Relaxed structures: LiAl5O8

One point defect at a time was put into LiAl5O8: O vacancy (site 2 of 3); Al vacancy (site 3 of 3). The perfect cell has 28 atoms. Its lattice was held, and the atoms relaxed.

A neutral O vacancy (site 2 of 3) in LiAl5O8 (Pmna), 28-atom cell, relaxed in PBEsol:
27
Lattice="0 -5.5868 0 -5.6318 0 0 0 0 -7.8963" pbc="T T T"
O -4.156 -4.264 -7.808
Al -5.629 -1.37 -6.98
O -2.794 -5.501 -6.003
O -5.627 -2.876 -6.011
O -5.622 -5.504 -5.863
Al -4.212 -4.111 -5.933
Al -1.395 -4.121 -5.928
O -2.798 -2.875 -5.871
Al -2.804 -1.378 -4.878
O -4.264 -4.27 -4.057
O -1.352 -4.272 -4.049
Al -5.623 -5.582 -3.936
Li -5.628 -2.804 -3.933
O -4.27 -1.321 -3.861
O -1.344 -1.32 -3.863
Al -2.812 -4.211 -3.015
O -2.812 -2.708 -2.045
Al -4.235 -1.483 -1.97
Al -1.399 -1.474 -1.98
O -5.628 -0.091 -2.037
O -0.008 -2.724 -1.879
O -2.81 -0.085 -1.915
Al -0.127 -4.223 -0.828
O -4.163 -1.313 -0.092
O -1.466 -1.3 -0.093
Al -2.82 -5.578 -0.015
Li -2.85 -2.774 -0.006

A neutral Al vacancy (site 3 of 3) in LiAl5O8 (Pmna), 28-atom cell, spin-polarized, relaxed in PBEsol:
27
Lattice="0 -5.5868 0 -5.6318 0 0 0 0 -7.8963" pbc="T T T"
Al -2.767 -5.57 -7.86
O -4.165 -4.296 -7.835
Li -2.74 -2.803 -7.776
Al -5.58 -1.346 -6.99
O -2.935 -5.567 -6.001
O -5.401 -2.782 -5.986
Al -4.224 -4.189 -5.922
O -3.047 -2.782 -5.859
O -5.513 -5.567 -5.843
Al -2.868 -1.346 -4.855
Li -0.076 -2.803 -4.068
Al -0.049 -5.57 -3.985
O -4.282 -4.296 -4.009
O -1.339 -4.261 -3.884
O -1.384 -1.311 -3.872
O -4.304 -1.303 -3.812
Al -2.842 -4.222 -2.973
O -2.816 -2.708 -2.033
Al -4.224 -1.472 -1.974
Al -1.408 -1.475 -1.974
O -0.004 -0.109 -2.046
O 0 -2.708 -1.915
O -2.812 -0.109 -1.902
Al -5.606 -4.222 -0.975
O -1.477 -4.261 -0.064
O -4.143 -1.303 -0.136
O -1.432 -1.311 -0.076
